Relaxed structures: ZrV2

In ZrV2, one Zr atom in 8 was replaced by Sc, Nb or Hf. All runs used one cell of 24 atoms, in which the atoms and the lattice relaxed.

ZrV2 (Fd-3m), relaxed in optB86b-vdW (VASP):
{"group": "Fd-3m", "origin": 2, "cell": {"a": 7.295}, "sites": [["V", "16c", 0, 0, 0], ["Zr", "8b", 0.125, 0.125, 0.625]]}

Nb substituting for Zr in ZrV2 (Fd-3m), 1 in 8, relaxed in r2SCAN (VASP):
{"group": "P-43m", "cell": {"a": 7.313}, "sites": [["Nb", "1a", 0, 0, 0], ["V", "4e", 0.3741, 0.3741, 0.6259], ["V", "12i", 0.1215, 0.1215, 0.6309], ["Zr", "3c", 0, 0.5, 0.5], ["Zr", "4e", 0.2493, 0.2493, 0.2493]]}

Hf substituting for Zr in ZrV2 (Fd-3m), 1 in 8, relaxed in r2SCAN (VASP):
{"group": "P-43m", "cell": {"a": 7.333}, "sites": [["Hf", "1a", 0, 0, 0], ["V", "4e", 0.3744, 0.3744, 0.6256], ["V", "12i", 0.1226, 0.1226, 0.6291], ["Zr", "3c", 0, 0.5, 0.5], ["Zr", "4e", 0.2502, 0.2502, 0.2502]]}

Hf substituting for Zr in ZrV2 (Fd-3m), 1 in 8, relaxed in optB86b-vdW (VASP):
{"group": "P-43m", "cell": {"a": 7.29}, "sites": [["Hf", "1a", 0, 0, 0], ["V", "4e", 0.3748, 0.3748, 0.6252], ["V", "12i", 0.1238, 0.1238, 0.6273], ["Zr", "3c", 0, 0.5, 0.5], ["Zr", "4e", 0.2498, 0.2498, 0.2498]]}
